Relaxed structures: Hf2CN

In Hf2CN, one Hf atom in 14 was replaced by Zr or W. All runs used one cell of 28 atoms, in which the atoms and the lattice relaxed.

Zr substituting for Hf in Hf2CN (R-3m), 1 in 14, relaxed in r2SCAN (VASP):
{"group": "R3", "cell": {"a": 8.567, "c": 15.887}, "sites": [["C", "3a", 0, 0, 0.9285], ["C", "9b", 0.0482, 0.8079, 0.5946], ["C", "9b", 0.1428, 0.4288, 0.9286], ["Hf", "3a", 0, 0, 0.18], ["Hf", "9b", 0.0477, 0.8096, 0.8465], ["Hf", "9b", 0.0477, 0.8095, 0.3438], ["Hf", "9b", 0.1427, 0.4286, 0.6772], ["Hf", "9b", 0.1428, 0.4287, 0.18], ["N", "3a", 0, 0, 0.4285], ["N", "9b", 0.0472, 0.8094, 0.0951], ["N", "9b", 0.1399, 0.4249, 0.4294], ["Zr", "3a", 0, 0, 0.6774]]}

Zr substituting for Hf in Hf2CN (R-3m), 1 in 14, relaxed in PBEsol (Quantum ESPRESSO):
{"group": "R3", "cell": {"a": 8.533, "c": 15.811}, "sites": [["C", "3a", 0, 0, 0.7858], ["C", "9b", 0.0474, 0.2379, 0.4524], ["C", "9b", 0.1417, 0.7147, 0.7862], ["Hf", "3a", 0, 0, 0.5346], ["Hf", "9b", 0.0475, 0.2381, 0.7035], ["Hf", "9b", 0.0476, 0.238, 0.2012], ["Hf", "9b", 0.1428, 0.7144, 0.0368], ["Hf", "9b", 0.143, 0.7143, 0.5348], ["N", "3a", 0, 0, 0.2858], ["N", "9b", 0.0482, 0.241, 0.9517], ["N", "9b", 0.1427, 0.7139, 0.2858], ["Zr", "3a", 0, 0, 0.0366]]}

W substituting for Hf in Hf2CN (R-3m), 1 in 14, relaxed in r2SCAN (VASP):
{"group": "R3", "cell": {"a": 8.527, "c": 15.812}, "sites": [["C", "3a", 0, 0, 0.215], ["C", "9b", 0.0479, 0.8092, 0.8809], ["C", "9b", 0.1422, 0.4284, 0.2147], ["Hf", "3a", 0, 0, 0.4663], ["Hf", "9b", 0.0435, 0.8068, 0.1327], ["Hf", "9b", 0.0506, 0.8093, 0.6305], ["Hf", "9b", 0.1406, 0.4253, 0.9637], ["Hf", "9b", 0.1458, 0.4305, 0.467], ["N", "3a", 0, 0, 0.7139], ["N", "9b", 0.0469, 0.8096, 0.3806], ["N", "9b", 0.1428, 0.4307, 0.7142], ["W", "3a", 0, 0, 0.9517]]}

W substituting for Hf in Hf2CN (R-3m), 1 in 14, relaxed in PBEsol (Quantum ESPRESSO):
{"group": "R3", "cell": {"a": 8.491, "c": 15.741}, "sites": [["C", "3a", 0, 0, 0.785], ["C", "9b", 0.0474, 0.2385, 0.452], ["C", "9b", 0.1442, 0.714, 0.7854], ["Hf", "3a", 0, 0, 0.534], ["Hf", "9b", 0.0484, 0.2369, 0.2004], ["Hf", "9b", 0.0487, 0.241, 0.7027], ["Hf", "9b", 0.1401, 0.7102, 0.5341], ["Hf", "9b", 0.1429, 0.7171, 0.036], ["N", "3a", 0, 0, 0.286], ["N", "9b", 0.0451, 0.2343, 0.9528], ["N", "9b", 0.143, 0.7138, 0.286], ["W", "3a", 0, 0, 0.0468]]}
